Relaxed structures: Bi2SSeCl2

In Bi2SSeCl2, one Bi atom in 8 (next to 3 Cl and 3 Se) was replaced by Y or Sb. All runs used one cell of 24 atoms, in which the atoms and the lattice relaxed.

Bi2SSeCl2 (P3m1), relaxed in HSE06+D3 (VASP):
{"group": "P3m1", "cell": {"a": 4.062, "c": 12.45}, "sites": [["Bi", "1a", 0, 0, 0.9963], ["Bi", "1b", "1/3", "2/3", 0.5077], ["Cl", "1c", "2/3", "1/3", 0.1357], ["Cl", "1c", "2/3", "1/3", 0.6465], ["S", "1b", "1/3", "2/3", 0.8864], ["Se", "1a", 0, 0, 0.3823]]}

Bi2SSeCl2 (P3m1), relaxed in rVV10 (our DFT code):
{"group": "P3m1", "cell": {"a": 4.127, "c": 11.918}, "sites": [["Bi", "1b", "1/3", "2/3", 0.9953], ["Bi", "1c", "2/3", "1/3", 0.5077], ["Cl", "1a", 0, 0, 0.145], ["Cl", "1a", 0, 0, 0.6565], ["S", "1c", "2/3", "1/3", 0.8775], ["Se", "1b", "1/3", "2/3", 0.373]]}

Bi2SSeCl2 (P3m1), relaxed in r2SCAN+D3(BJ) (our DFT code):
{"group": "P3m1", "cell": {"a": 4.063, "c": 12.136}, "sites": [["Bi", "1b", "1/3", "2/3", 0.0042], ["Bi", "1c", "2/3", "1/3", 0.4925], ["Cl", "1a", 0, 0, 0.3485], ["Cl", "1a", 0, 0, 0.8596], ["S", "1c", "2/3", "1/3", 0.1181], ["Se", "1b", "1/3", "2/3", 0.6221]]}

Y substituting for Bi (next to 3 Cl and 3 Se) in Bi2SSeCl2 (P3m1), 1 in 8, relaxed in HSE06+D3 (VASP):
{"group": "P3m1", "cell": {"a": 8.134, "c": 12.432}, "sites": [["Bi", "1b", "1/3", "2/3", 0.0027], ["Bi", "3d", 0.3335, 0.1667, 0.003], ["Bi", "3d", 0.5026, 0.0051, 0.4996], ["Cl", "1c", "2/3", "1/3", 0.3566], ["Cl", "1c", "2/3", "1/3", 0.8648], ["Cl", "3d", 0.1541, 0.3083, 0.3555], ["Cl", "3d", 0.1656, 0.3312, 0.864], ["S", "1a", 0, 0, 0.1122], ["S", "3d", 0.0015, 0.5008, 0.1132], ["Se", "1b", "1/3", "2/3", 0.6222], ["Se", "3d", 0.3276, 0.1638, 0.6146], ["Y", "1a", 0, 0, 0.4719]]}

Y substituting for Bi (next to 3 Cl and 3 Se) in Bi2SSeCl2 (P3m1), 1 in 8, relaxed in rVV10 (our DFT code):
{"group": "P3m1", "cell": {"a": 8.254, "c": 11.931}, "sites": [["Bi", "1b", "1/3", "2/3", 0.004], ["Bi", "3d", 0.3342, 0.1671, 0.0035], ["Bi", "3d", 0.5024, 0.0047, 0.5004], ["Cl", "1c", "2/3", "1/3", 0.3471], ["Cl", "1c", "2/3", "1/3", 0.8558], ["Cl", "3d", 0.1548, 0.3097, 0.3472], ["Cl", "3d", 0.1658, 0.3316, 0.8551], ["S", "1a", 0, 0, 0.1196], ["S", "3d", 0.0012, 0.5006, 0.1225], ["Se", "1b", "1/3", "2/3", 0.6317], ["Se", "3d", 0.3228, 0.1614, 0.6224], ["Y", "1a", 0, 0, 0.4687]]}

Y substituting for Bi (next to 3 Cl and 3 Se) in Bi2SSeCl2 (P3m1), 1 in 8, relaxed in r2SCAN+D3(BJ) (our DFT code):
{"group": "P3m1", "cell": {"a": 8.137, "c": 12.134}, "sites": [["Bi", "1b", "1/3", "2/3", 0.0031], ["Bi", "3d", 0.3337, 0.1668, 0.0034], ["Bi", "3d", 0.5023, 0.0047, 0.4997], ["Cl", "1c", "2/3", "1/3", 0.3519], ["Cl", "1c", "2/3", "1/3", 0.8606], ["Cl", "3d", 0.1543, 0.3087, 0.3513], ["Cl", "3d", 0.1653, 0.3306, 0.8596], ["S", "1a", 0, 0, 0.1161], ["S", "3d", 0.0018, 0.5009, 0.1177], ["Se", "1b", "1/3", "2/3", 0.6266], ["Se", "3d", 0.3268, 0.1634, 0.6183], ["Y", "1a", 0, 0, 0.4719]]}

Sb substituting for Bi (next to 3 Cl and 3 Se) in Bi2SSeCl2 (P3m1), 1 in 8, relaxed in HSE06+D3 (VASP):
{"group": "P3m1", "cell": {"a": 8.101, "c": 12.467}, "sites": [["Bi", "1b", "1/3", "2/3", 0.0045], ["Bi", "3d", 0.0038, 0.5019, 0.4901], ["Bi", "3d", 0.3336, 0.1668, 0.0035], ["Cl", "1c", "2/3", "1/3", 0.3532], ["Cl", "1c", "2/3", "1/3", 0.8626], ["Cl", "3d", 0.1678, 0.3356, 0.8643], ["Cl", "3d", 0.1736, 0.3472, 0.3543], ["S", "1a", 0, 0, 0.114], ["S", "3d", 0.5008, 0.0016, 0.114], ["Sb", "1a", 0, 0, 0.4999], ["Se", "1b", "1/3", "2/3", 0.6174], ["Se", "3d", 0.3206, 0.1603, 0.6167]]}

Sb substituting for Bi (next to 3 Cl and 3 Se) in Bi2SSeCl2 (P3m1), 1 in 8, relaxed in rVV10 (our DFT code):
{"group": "P3m1", "cell": {"a": 8.227, "c": 11.932}, "sites": [["Bi", "1b", "1/3", "2/3", 0.0057], ["Bi", "3d", 0.0024, 0.5012, 0.4905], ["Bi", "3d", 0.3335, 0.1668, 0.0043], ["Cl", "1c", "2/3", "1/3", 0.3433], ["Cl", "1c", "2/3", "1/3", 0.8526], ["Cl", "3d", 0.1676, 0.3353, 0.855], ["Cl", "3d", 0.1699, 0.3398, 0.3445], ["S", "1a", 0, 0, 0.1229], ["S", "3d", 0.5007, 0.0015, 0.1229], ["Sb", "1a", 0, 0, 0.4995], ["Se", "1b", "1/3", "2/3", 0.6266], ["Se", "3d", 0.3247, 0.1624, 0.6262]]}

Sb substituting for Bi (next to 3 Cl and 3 Se) in Bi2SSeCl2 (P3m1), 1 in 8, relaxed in r2SCAN+D3(BJ) (our DFT code):
{"group": "P3m1", "cell": {"a": 8.103, "c": 12.151}, "sites": [["Bi", "1b", "1/3", "2/3", 0.0054], ["Bi", "3d", 0.0035, 0.5017, 0.4901], ["Bi", "3d", 0.3336, 0.1668, 0.0037], ["Cl", "1c", "2/3", "1/3", 0.348], ["Cl", "1c", "2/3", "1/3", 0.8573], ["Cl", "3d", 0.1681, 0.3362, 0.8597], ["Cl", "3d", 0.1736, 0.3473, 0.3492], ["S", "1a", 0, 0, 0.1185], ["S", "3d", 0.501, 0.0021, 0.1184], ["Sb", "1a", 0, 0, 0.5018], ["Se", "1b", "1/3", "2/3", 0.6215], ["Se", "3d", 0.3221, 0.1611, 0.6216]]}
